Relaxed structures: Li2GeO3

Films of Li2GeO3 with (100) faces were cut to different thicknesses. Each has the bulk's composition, and bare surfaces. The in-plane lattice was held at the bulk's, and all atoms relaxed.

The (100) surface of Li2GeO3 (Cmc21), 4.8 Å film, relaxed in r2SCAN:
12
Lattice="5.448 0 0 0 4.8516 0 0 0 16.4046" pbc="T T F"
Li 0.801 0.094 6.643
Li 4.647 2.519 6.643
O 0.978 1.961 6.742
O 4.47 4.387 6.742
O 3.467 1.806 8.202
Ge 1.745 2.42 8.202
O 1.981 4.232 8.202
Ge 3.703 4.846 8.202
O 0.978 1.961 9.663
O 4.47 4.387 9.663
Li 0.801 0.094 9.762
Li 4.647 2.519 9.762

The (100) surface of Li2GeO3 (Cmc21), 4.8 Å film, relaxed in PBE:
12
Lattice="5.5274 0 0 0 4.9315 0 0 0 16.4046" pbc="T T F"
Li 0.796 0.11 6.656
O 0.988 1.986 6.728
Li 4.732 2.576 6.656
O 4.539 4.452 6.728
O 3.522 1.828 8.202
Ge 1.774 2.451 8.202
O 2.005 4.294 8.202
Ge 3.753 4.917 8.202
Li 0.796 0.11 9.748
O 0.988 1.986 9.677
Li 4.732 2.576 9.748
O 4.539 4.452 9.677

The (100) surface of Li2GeO3 (Cmc21), 9.7 Å film, relaxed in r2SCAN:
24
Lattice="5.448 0 0 0 4.8516 0 0 0 21.2506" pbc="T T F"
Li 0.808 0.089 6.672
Li 4.64 2.515 6.672
O 0.958 1.95 6.769
O 4.49 4.376 6.769
Ge 3.7 0.004 8.205
O 3.462 1.808 8.189
Ge 1.748 2.43 8.205
O 1.986 4.234 8.189
O 1.011 1.993 9.697
O 4.436 4.419 9.697
Li 0.845 0.065 9.918
Li 4.603 2.491 9.918
Li 3.569 0.065 11.332
Li 1.879 2.491 11.332
O 3.735 1.993 11.554
O 1.712 4.419 11.554
Ge 0.976 0.004 13.045
Ge 4.472 2.43 13.045
O 0.738 1.808 13.062
O 4.71 4.234 13.062
O 3.682 1.95 14.482
O 1.766 4.376 14.482
Li 3.532 0.089 14.579
Li 1.916 2.515 14.579

The (100) surface of Li2GeO3 (Cmc21), 9.7 Å film, relaxed in PBE:
24
Lattice="5.5274 0 0 0 4.9315 0 0 0 21.2506" pbc="T T F"
Li 0.806 0.102 6.661
O 0.963 1.97 6.729
Li 4.721 2.567 6.661
O 4.565 4.436 6.729
O 3.515 1.828 8.151
Ge 1.777 2.46 8.173
O 2.012 4.294 8.151
Ge 3.751 4.926 8.173
O 1.034 2.03 9.689
O 4.493 4.496 9.689
Li 0.844 0.082 9.917
Li 4.684 2.548 9.917
Li 3.607 0.082 11.334
Li 1.92 2.548 11.334
O 3.798 2.03 11.562
O 1.73 4.496 11.562
O 0.751 1.828 13.1
Ge 4.54 2.46 13.078
O 4.776 4.294 13.1
Ge 0.987 4.926 13.078
O 3.726 1.971 14.521
O 1.801 4.436 14.521
Li 3.57 0.102 14.59
Li 1.958 2.567 14.59

The (100) surface of Li2GeO3 (Cmc21), 14.5 Å film, relaxed in r2SCAN:
36
Lattice="5.448 0 0 0 4.8516 0 0 0 26.0966" pbc="T T F"
Li 0.808 0.087 6.699
Li 4.64 2.512 6.699
O 0.958 1.948 6.796
O 4.49 4.373 6.796
Ge 3.702 0.001 8.233
O 3.461 1.805 8.217
Ge 1.746 2.427 8.233
O 1.987 4.231 8.217
O 1.007 1.991 9.723
O 4.441 4.416 9.723
Li 0.852 0.059 9.942
Li 4.596 2.485 9.942
Li 3.578 0.064 11.363
Li 1.87 2.49 11.363
O 3.717 1.99 11.579
O 1.731 4.416 11.579
Ge 0.973 0.021 13.048
O 0.736 1.82 13.048
Ge 4.475 2.446 13.048
O 4.712 4.246 13.048
O 3.717 1.99 14.517
O 1.731 4.416 14.517
Li 3.578 0.064 14.734
Li 1.87 2.49 14.734
Li 0.852 0.059 16.155
Li 4.596 2.485 16.155
O 1.007 1.991 16.374
O 4.441 4.416 16.374
Ge 3.702 0.001 17.863
O 3.461 1.805 17.879
Ge 1.746 2.427 17.863
O 1.987 4.231 17.879
O 0.958 1.948 19.301
O 4.49 4.373 19.301
Li 0.808 0.087 19.398
Li 4.64 2.512 19.398

The (100) surface of Li2GeO3 (Cmc21), 14.5 Å film, relaxed in PBE:
36
Lattice="5.5274 0 0 0 4.9315 0 0 0 26.0966" pbc="T T F"
Li 0.806 0.098 6.661
O 0.963 1.967 6.729
Li 4.721 2.564 6.661
O 4.564 4.433 6.729
O 3.514 1.824 8.154
Ge 1.775 2.456 8.174
O 2.013 4.29 8.154
Ge 3.752 4.922 8.174
O 1.027 2.025 9.688
O 4.5 4.491 9.688
Li 0.854 0.074 9.911
Li 4.674 2.539 9.911
Li 3.621 0.078 11.341
Li 1.906 2.543 11.341
O 3.774 2.025 11.56
O 1.753 4.491 11.56
Ge 0.983 0.015 13.048
O 0.75 1.844 13.048
Ge 4.544 2.481 13.048
O 4.778 4.31 13.048
O 3.774 2.025 14.537
O 1.753 4.491 14.537
Li 3.621 0.078 14.755
Li 1.906 2.543 14.755
Li 0.854 0.074 16.186
Li 4.674 2.539 16.186
O 1.027 2.025 16.409
O 4.5 4.491 16.409
O 3.514 1.824 17.943
Ge 1.775 2.456 17.922
O 2.013 4.29 17.943
Ge 3.752 4.922 17.922
Li 0.806 0.098 19.435
O 0.963 1.967 19.368
Li 4.721 2.564 19.435
O 4.564 4.433 19.368
